Orthorhombic Mo3CB2 from first principles

Mo3CB2 was built from Ta3CN2 (Amm2; itself made from TaN by substitution) by replacing N by B, then replacing Ta by Mo.

Structure relaxed by r2SCAN in the program VASP. Relaxed separately: PBEsol (Quantum ESPRESSO) and the machine-learned potential PET-OMAD-S.

Computing times, on virtual CPUs of a shared Intel Xeon server
Method | k-points | One run
r2SCAN (VASP) | 5×7×7 | not given
r2SCAN (GPAW) | 5×7×7 | 2.5 min on 8 CPUs
PBEsol (Quantum ESPRESSO) | 5×7×7 | not given
r2SCAN+SOC (VASP) | 5×7×7 | not given
PET-OMAD-S | n/a | under 1 s on 1 CPU
One run is the wall time to compute the 12-atom cell from scratch, at fixed geometry with those k-points, plus any analysis of its bands, orbitals and charges, which differs between methods.

The formation energy's elemental references include diamond-cubic C. The density of states is a broadened average over interpolated bands, and can be 20% or more from the value at the Fermi level itself.

The crystal is orthorhombic (Amm2). Its primitive cell in extended XYZ format, in Å:
12
Lattice="6.278 0 0 0 3.814 2.7533 0 -3.814 2.7533" pbc="T T T"
C 3.139 1.395 1.464
C 3.139 -1.395 1.464
B 0 1.499 1.532
B 0 0 2.224
B 0 -1.499 1.532
B 3.139 0 2.124
Mo 0 0 5.084
Mo 1.614 -1.41 3.119
Mo 1.614 1.41 3.119
Mo 3.139 0 5.141
Mo 4.664 -1.41 3.119
Mo 4.664 1.41 3.119

Property | r2SCAN | PBEsol | PET-OMAD-S
Formation energy (eV/atom) | −0.066 | −0.092 | −0.139
Volume per atom (Å³) | 10.99 | 10.76 | 10.77
Bulk modulus (GPa) | n/a | n/a | 280
Density of states within 0.4 eV of E_F (states/eV per atom) | 0.44 | 0.46 | n/a

It has no band gap in r2SCAN, and the states at the Fermi level are mainly Mo d. Local-orbital PBEsol in the program SIESTA has no result, as its relaxation didn't settle in 14 steps.

At 0 K, PET-OMAD-S finds no imaginary vibration in a supercell of 48 atoms.